Relaxed structures: MnAl12

In MnAl12, one Mn atom in 4 was replaced by Zn or Ag. All runs used one cell of 52 atoms, in which the atoms and the lattice relaxed.

Zn substituting for Mn in MnAl12 (Im-3), 1 in 4, relaxed in r2SCAN:
{"group": "Fm-3", "cell": {"a": 14.9}, "sites": [["Al", "48h", 0, 0.1505, 0.4073], ["Al", "48h", 0, 0.1589, 0.0952], ["Al", "96i", 0.0979, 0.1572, 0.2509], ["Mn", "4b", 0, 0, 0.5], ["Mn", "8c", 0.25, 0.25, 0.25], ["Zn", "4a", 0, 0, 0]]}

Zn substituting for Mn in MnAl12 (Im-3), 1 in 4, relaxed in PBEsol:
{"group": "Fm-3", "cell": {"a": 14.919}, "sites": [["Al", "48h", 0, 0.1508, 0.4076], ["Al", "48h", 0, 0.1595, 0.0946], ["Al", "96i", 0.0975, 0.1575, 0.2509], ["Mn", "4b", 0, 0, 0.5], ["Mn", "8c", 0.25, 0.25, 0.25], ["Zn", "4a", 0, 0, 0]]}

Zn substituting for Mn in MnAl12 (Im-3), 1 in 4, relaxed in r2SCAN+rVV10:
{"group": "Fm-3", "cell": {"a": 14.881}, "sites": [["Al", "48h", 0, 0.1506, 0.4075], ["Al", "48h", 0, 0.1589, 0.095], ["Al", "96i", 0.0978, 0.1573, 0.2509], ["Mn", "4b", 0, 0, 0.5], ["Mn", "8c", 0.25, 0.25, 0.25], ["Zn", "4a", 0, 0, 0]]}

Zn substituting for Mn in MnAl12 (Im-3), 1 in 4, relaxed in HSE06:
{"group": "Fm-3", "cell": {"a": 14.94}, "sites": [["Al", "48h", 0, 0.1502, 0.4073], ["Al", "48h", 0, 0.1606, 0.0954], ["Al", "96i", 0.098, 0.1573, 0.2509], ["Mn", "4b", 0, 0, 0.5], ["Mn", "8c", 0.25, 0.25, 0.25], ["Zn", "4a", 0, 0, 0]]}

Ag substituting for Mn in MnAl12 (Im-3), 1 in 4, relaxed in r2SCAN:
{"group": "Fm-3", "cell": {"a": 14.921}, "sites": [["Ag", "4a", 0, 0, 0], ["Al", "48h", 0, 0.15, 0.4068], ["Al", "48h", 0, 0.1602, 0.0961], ["Al", "96i", 0.0982, 0.1571, 0.2508], ["Mn", "4b", 0, 0, 0.5], ["Mn", "8c", 0.25, 0.25, 0.25]]}

Ag substituting for Mn in MnAl12 (Im-3), 1 in 4, relaxed in PBEsol:
{"group": "Fm-3", "cell": {"a": 14.935}, "sites": [["Ag", "4a", 0, 0, 0], ["Al", "48h", 0, 0.1503, 0.4072], ["Al", "48h", 0, 0.1606, 0.0955], ["Al", "96i", 0.0978, 0.1574, 0.2508], ["Mn", "4b", 0, 0, 0.5], ["Mn", "8c", 0.25, 0.25, 0.25]]}

Ag substituting for Mn in MnAl12 (Im-3), 1 in 4, relaxed in r2SCAN+rVV10:
{"group": "Fm-3", "cell": {"a": 14.9}, "sites": [["Ag", "4a", 0, 0, 0], ["Al", "48h", 0, 0.1502, 0.407], ["Al", "48h", 0, 0.1602, 0.096], ["Al", "96i", 0.0981, 0.1572, 0.2508], ["Mn", "4b", 0, 0, 0.5], ["Mn", "8c", 0.25, 0.25, 0.25]]}

Ag substituting for Mn in MnAl12 (Im-3), 1 in 4, relaxed in HSE06:
{"group": "Fm-3", "cell": {"a": 14.954}, "sites": [["Ag", "4a", 0, 0, 0], ["Al", "48h", 0, 0.1498, 0.4069], ["Al", "48h", 0, 0.1612, 0.0961], ["Al", "96i", 0.0983, 0.1572, 0.2508], ["Mn", "4b", 0, 0, 0.5], ["Mn", "8c", 0.25, 0.25, 0.25]]}
